Relaxed structures: Al4Zr2C5

In Al4Zr2C5, one Al atom in 12 (site 1 of 2) was replaced by In, Hg or Pb. All runs used one cell of 33 atoms, in which the atoms and the lattice relaxed.

Al4Zr2C5 (C2/m), relaxed in r2SCAN (VASP):
{"group": "C2/m", "cell": {"a": 5.788, "b": 3.342, "c": 13.8, "beta": 98.03}, "sites": [["Al", "4i", 0.0891, 0, 0.2675], ["Al", "4i", 0.189, 0, 0.5671], ["C", "2a", 0, 0, 0], ["C", "4i", 0.1364, 0, 0.4091], ["C", "4i", 0.2339, 0.5, 0.2017], ["Zr", "4i", 0.1335, 0.5, 0.9005]]}

Al4Zr2C5 (started in C2/m), relaxed in PBEsol (VASP) (doubtful: it relaxed to a cell whose proportions differ from the given one's by over 8%):
{"group": "R-3m", "cell": {"a": 3.332, "c": 40.842}, "sites": [["Al", "6c", 0, 0, 0.3106], ["Al", "6c", 0, 0, 0.4115], ["C", "3b", 0, 0, 0.5], ["C", "6c", 0, 0, 0.2335], ["C", "6c", 0, 0, 0.3638], ["Zr", "6c", 0, 0, 0.1338]]}

Al4Zr2C5 (started in C2/m), relaxed in SG4 (VASP):
{"group": "R-3m", "cell": {"a": 3.326, "c": 40.77}, "sites": [["Al", "6c", 0, 0, 0.3106], ["Al", "6c", 0, 0, 0.4114], ["C", "3b", 0, 0, 0.5], ["C", "6c", 0, 0, 0.2335], ["C", "6c", 0, 0, 0.3638], ["Zr", "6c", 0, 0, 0.1338]]}

In substituting for Al (site 1 of 2) in Al4Zr2C5 (C2/m), 1 in 12, relaxed in r2SCAN (VASP):
33
Lattice="-5.0488 2.9149 0.0002 0.0001 5.8298 -0.0002 -1.6821 -0.9712 -13.7683" pbc="T T T"
Zr -3.365 1.937 -13.754
Zr -5.042 4.862 -13.754
Zr -1.688 4.862 -13.754
C -1.681 0.973 -12.4
C -3.365 3.885 -12.4
C -5.049 6.802 -12.4
Zr -5.046 2.914 -11.05
Zr -1.682 2.917 -11.051
Zr -3.367 5.829 -11.052
C -3.369 1.946 -9.645
C -5.044 4.861 -9.645
C -1.682 4.854 -9.645
Al -1.682 0.972 -8.788
Al -3.365 3.887 -8.755
Al -5.048 6.802 -8.755
C -1.682 0.972 -6.862
C -3.365 3.887 -6.801
C -5.048 6.802 -6.801
Al -3.363 1.942 -6.519
Al -5.051 4.857 -6.519
Al -1.682 4.861 -6.519
Al -3.365 3.887 -4.656
Al -5.048 6.802 -4.656
In -1.683 0.972 -4.448
C -3.51 2.027 -4.224
C -1.683 4.692 -4.224
C -4.904 4.942 -4.224
Al -3.423 1.976 -2.274
Al -1.683 4.792 -2.275
Al -4.992 4.891 -2.274
C -1.683 0.971 -1.419
C -3.366 3.886 -1.364
C -5.049 6.801 -1.364

In substituting for Al (site 1 of 2) in Al4Zr2C5 (C2/m), 1 in 12, relaxed in PBEsol (VASP) (doubtful: it relaxed to a cell whose proportions differ from the given one's by over 8%):
33
Lattice="-5.0317 2.9048 0.0002 0.0002 5.81 -0.0002 -1.6766 -0.968 -13.7199" pbc="T T T"
Zr -3.354 1.931 -13.69
Zr -5.026 4.845 -13.69
Zr -1.682 4.845 -13.69
C -1.675 0.969 -12.353
C -3.354 3.872 -12.353
C -5.033 6.779 -12.353
Zr -5.029 2.904 -11.023
Zr -1.676 2.907 -11.023
Zr -3.355 5.809 -11.025
C -3.358 1.939 -9.625
C -5.028 4.844 -9.626
C -1.677 4.837 -9.626
Al -1.677 0.968 -8.784
Al -3.354 3.874 -8.751
Al -5.031 6.778 -8.751
C -1.677 0.968 -6.848
C -3.354 3.873 -6.786
C -5.031 6.778 -6.786
Al -3.35 1.935 -6.52
Al -5.035 4.839 -6.52
Al -1.677 4.846 -6.52
Al -3.354 3.873 -4.636
Al -5.031 6.778 -4.636
In -1.677 0.969 -4.436
C -3.491 2.016 -4.196
C -1.677 4.684 -4.196
C -4.894 4.921 -4.196
Al -3.406 1.966 -2.237
Al -1.677 4.782 -2.237
Al -4.98 4.871 -2.237
C -1.677 0.968 -1.392
C -3.354 3.873 -1.336
C -5.032 6.778 -1.336

In substituting for Al (site 1 of 2) in Al4Zr2C5 (C2/m), 1 in 12, relaxed in SG4 (VASP):
33
Lattice="-5.0236 2.9002 0.0002 0.0001 5.8007 -0.0002 -1.6739 -0.9664 -13.6934" pbc="T T T"
Zr -3.349 1.928 -13.665
Zr -5.018 4.837 -13.665
Zr -1.679 4.837 -13.665
C -1.672 0.968 -12.329
C -3.349 3.865 -12.329
C -5.025 6.769 -12.329
Zr -5.021 2.9 -11
Zr -1.674 2.903 -11
Zr -3.35 5.8 -11.002
C -3.352 1.936 -9.605
C -5.02 4.836 -9.605
C -1.674 4.83 -9.605
Al -1.674 0.967 -8.763
Al -3.348 3.868 -8.731
Al -5.023 6.768 -8.731
C -1.674 0.967 -6.83
C -3.349 3.867 -6.771
C -5.023 6.767 -6.771
Al -3.345 1.932 -6.507
Al -5.027 4.832 -6.507
Al -1.674 4.838 -6.507
Al -3.349 3.867 -4.629
Al -5.023 6.768 -4.629
In -1.674 0.967 -4.425
C -3.488 2.014 -4.191
C -1.674 4.674 -4.191
C -4.884 4.914 -4.191
Al -3.402 1.964 -2.236
Al -1.675 4.773 -2.236
Al -4.971 4.864 -2.236
C -1.675 0.967 -1.394
C -3.349 3.867 -1.335
C -5.023 6.767 -1.335

Hg substituting for Al (site 1 of 2) in Al4Zr2C5 (C2/m), 1 in 12, relaxed in r2SCAN (VASP):
33
Lattice="-5.0425 2.9111 0.0002 0.0002 5.8225 -0.0002 -1.68 -0.97 -13.8757" pbc="T T T"
Zr -3.361 1.932 -13.852
Zr -5.033 4.857 -13.852
Zr -1.688 4.857 -13.852
C -1.679 0.972 -12.489
C -3.361 3.88 -12.489
C -5.044 6.794 -12.489
Zr -5.038 2.909 -11.145
Zr -1.68 2.917 -11.145
Zr -3.365 5.82 -11.141
C -3.37 1.946 -9.735
C -1.681 4.842 -9.736
C -5.032 4.858 -9.735
Al -1.68 0.971 -8.91
Al -3.361 3.882 -8.829
Al -5.042 6.793 -8.829
C -1.68 0.971 -7.005
C -3.361 3.882 -6.856
C -5.042 6.793 -6.856
Al -3.327 1.922 -6.593
Al -5.075 4.833 -6.592
Al -1.68 4.891 -6.593
Al -3.361 3.882 -4.75
Al -5.042 6.793 -4.75
Hg -1.68 0.971 -4.405
C -3.54 2.044 -4.225
C -1.68 4.646 -4.225
C -4.863 4.956 -4.224
Al -3.417 1.972 -2.269
Al -1.681 4.789 -2.27
Al -4.989 4.883 -2.269
C -1.682 0.97 -1.363
C -3.362 3.881 -1.353
C -5.043 6.793 -1.353

Hg substituting for Al (site 1 of 2) in Al4Zr2C5 (C2/m), 1 in 12, relaxed in PBEsol (VASP) (doubtful: it relaxed to a cell whose proportions differ from the given one's by over 8%):
33
Lattice="-5.0232 2.8998 0 0.0003 5.8001 0 -1.6746 -0.9668 -13.8302" pbc="T T T"
Zr -3.349 1.927 -13.791
Zr -5.017 4.837 -13.791
Zr -1.68 4.836 -13.791
C -1.673 0.968 -12.444
C -3.349 3.864 -12.445
C -5.025 6.767 -12.445
Zr -5.019 2.897 -11.119
Zr -1.674 2.905 -11.119
Zr -3.353 5.798 -11.117
C -3.359 1.938 -9.717
C -5.014 4.839 -9.718
C -1.675 4.823 -9.717
Al -1.674 0.967 -8.907
Al -3.349 3.866 -8.825
Al -5.023 6.766 -8.825
C -1.674 0.967 -6.993
C -3.349 3.867 -6.841
C -5.023 6.766 -6.841
Al -3.317 1.914 -6.597
Al -5.056 4.814 -6.596
Al -1.675 4.871 -6.597
Al -3.348 3.867 -4.73
Al -5.023 6.767 -4.73
Hg -1.674 0.967 -4.411
C -3.516 2.03 -4.194
C -1.674 4.64 -4.194
C -4.855 4.93 -4.194
Al -3.394 1.959 -2.232
Al -1.674 4.781 -2.232
Al -4.978 4.859 -2.232
C -1.674 0.967 -1.341
C -3.349 3.867 -1.324
C -5.023 6.767 -1.324

Hg substituting for Al (site 1 of 2) in Al4Zr2C5 (C2/m), 1 in 12, relaxed in SG4 (VASP):
33
Lattice="-5.0148 2.8949 0 0.0003 5.7904 0 -1.6719 -0.9653 -13.8037" pbc="T T T"
Zr -3.344 1.923 -13.765
Zr -5.009 4.829 -13.765
Zr -1.677 4.828 -13.765
C -1.67 0.966 -12.42
C -3.343 3.858 -12.421
C -5.017 6.756 -12.421
Zr -5.011 2.892 -11.096
Zr -1.672 2.9 -11.095
Zr -3.347 5.788 -11.094
C -3.353 1.934 -9.696
C -5.006 4.83 -9.696
C -1.672 4.815 -9.696
Al -1.671 0.965 -8.885
Al -3.344 3.86 -8.804
Al -5.015 6.755 -8.804
C -1.672 0.965 -6.974
C -3.343 3.86 -6.826
C -5.015 6.755 -6.826
Al -3.313 1.912 -6.584
Al -5.046 4.807 -6.583
Al -1.672 4.861 -6.584
Al -3.343 3.86 -4.722
Al -5.014 6.756 -4.722
Hg -1.671 0.965 -4.406
C -3.51 2.027 -4.189
C -1.671 4.632 -4.189
C -4.847 4.922 -4.19
Al -3.389 1.956 -2.231
Al -1.671 4.773 -2.231
Al -4.969 4.851 -2.232
C -1.672 0.965 -1.341
C -3.343 3.86 -1.323
C -5.014 6.755 -1.323

Pb substituting for Al (site 1 of 2) in Al4Zr2C5 (C2/m), 1 in 12, relaxed in r2SCAN (VASP):
33
Lattice="-5.0486 2.9148 0.0001 0 5.8296 -0.0001 -1.6825 -0.9714 -13.8631" pbc="T T T"
Zr -3.365 1.936 -13.816
Zr -5.042 4.862 -13.816
Zr -1.689 4.862 -13.816
C -1.681 0.973 -12.464
C -3.366 3.885 -12.464
C -5.05 6.802 -12.464
Zr -5.046 2.914 -11.13
Zr -1.683 2.917 -11.13
Zr -3.367 5.829 -11.134
C -3.37 1.946 -9.682
C -5.044 4.86 -9.682
C -1.682 4.853 -9.682
Al -1.683 0.972 -8.878
Al -3.365 3.887 -8.847
Al -5.048 6.801 -8.847
C -1.683 0.972 -6.934
C -3.366 3.887 -6.868
C -5.048 6.801 -6.868
Al -3.371 1.947 -6.693
Al -5.043 4.861 -6.694
Al -1.683 4.852 -6.694
Al -3.366 3.887 -4.716
Al -5.048 6.801 -4.716
Pb -1.683 0.972 -4.48
C -3.535 2.041 -4.208
C -1.683 4.662 -4.208
C -4.879 4.956 -4.208
Al -3.438 1.985 -2.235
Al -1.683 4.775 -2.235
Al -4.977 4.9 -2.235
C -1.683 0.972 -1.427
C -3.366 3.886 -1.344
C -5.049 6.801 -1.344

Pb substituting for Al (site 1 of 2) in Al4Zr2C5 (C2/m), 1 in 12, relaxed in PBEsol (VASP) (doubtful: it relaxed to a cell whose proportions differ from the given one's by over 8%):
33
Lattice="-5.035 2.907 0.0001 -0.0001 5.8139 -0.0001 -1.6777 -0.9686 -13.8047" pbc="T T T"
Zr -3.356 1.932 -13.747
Zr -5.028 4.849 -13.747
Zr -1.684 4.849 -13.747
C -1.676 0.97 -12.41
C -3.356 3.874 -12.41
C -5.036 6.784 -12.41
Zr -5.033 2.906 -11.092
Zr -1.678 2.909 -11.092
Zr -3.358 5.813 -11.096
C -3.36 1.941 -9.662
C -5.031 4.847 -9.662
C -1.678 4.84 -9.662
Al -1.678 0.969 -8.864
Al -3.356 3.877 -8.832
Al -5.034 6.783 -8.832
C -1.678 0.969 -6.912
C -3.356 3.876 -6.846
C -5.035 6.783 -6.846
Al -3.361 1.941 -6.683
Al -5.03 4.848 -6.683
Al -1.678 4.84 -6.683
Al -3.357 3.876 -4.69
Al -5.035 6.783 -4.69
Pb -1.678 0.969 -4.461
C -3.521 2.033 -4.178
C -1.678 4.655 -4.178
C -4.87 4.94 -4.178
Al -3.424 1.977 -2.202
Al -1.679 4.767 -2.203
Al -4.968 4.884 -2.202
C -1.678 0.969 -1.397
C -3.357 3.876 -1.311
C -5.035 6.783 -1.311

Pb substituting for Al (site 1 of 2) in Al4Zr2C5 (C2/m), 1 in 12, relaxed in SG4 (VASP):
33
Lattice="-5.027 2.9024 0.0001 -0.0001 5.8048 -0.0001 -1.6751 -0.9671 -13.7731" pbc="T T T"
Zr -3.351 1.928 -13.717
Zr -5.02 4.841 -13.717
Zr -1.681 4.841 -13.718
C -1.673 0.969 -12.382
C -3.351 3.868 -12.383
C -5.029 6.774 -12.383
Zr -5.025 2.902 -11.064
Zr -1.675 2.905 -11.064
Zr -3.353 5.804 -11.068
C -3.355 1.938 -9.638
C -5.023 4.84 -9.638
C -1.675 4.833 -9.638
Al -1.676 0.968 -8.838
Al -3.351 3.87 -8.807
Al -5.026 6.772 -8.807
C -1.675 0.968 -6.89
C -3.351 3.87 -6.828
C -5.027 6.772 -6.828
Al -3.356 1.938 -6.663
Al -5.022 4.84 -6.664
Al -1.675 4.832 -6.663
Al -3.351 3.87 -4.681
Al -5.027 6.772 -4.681
Pb -1.675 0.968 -4.449
C -3.517 2.031 -4.174
C -1.675 4.646 -4.174
C -4.861 4.933 -4.173
Al -3.421 1.975 -2.202
Al -1.676 4.757 -2.203
Al -4.958 4.877 -2.202
C -1.676 0.967 -1.399
C -3.351 3.87 -1.311
C -5.027 6.772 -1.311
